Relaxed structures: ZrCoH3

In ZrCoH3, every Co atom was replaced by V or Cd. Each began in the structure of ZrCoH3, and the atoms and the lattice relaxed within its symmetry.

ZrVH3 (Cmcm), spin-polarized, unstable to distortion according to a learned potential, relaxed in PBEsol (VASP):
{"group": "Cmcm", "cell": {"a": 3.523, "b": 10.933, "c": 4.446}, "sites": [["H", "4c", 0, 0.3885, 0.75], ["H", "8f", 0, 0.1914, 0.507], ["V", "4c", 0, 0.0699, 0.25], ["Zr", "4c", 0, 0.3602, 0.25]]}

ZrVH3 (Cmcm), held on the lattice of ZrCoH3, relaxed in PBEsol (VASP):
{"group": "Cmcm", "cell": {"a": 3.51, "b": 10.278, "c": 4.229}, "sites": [["H", "4c", 0, 0.3984, 0.75], ["H", "8f", 0, 0.1934, 0.5208], ["V", "4c", 0, 0.0702, 0.25], ["Zr", "4c", 0, 0.3584, 0.25]]}
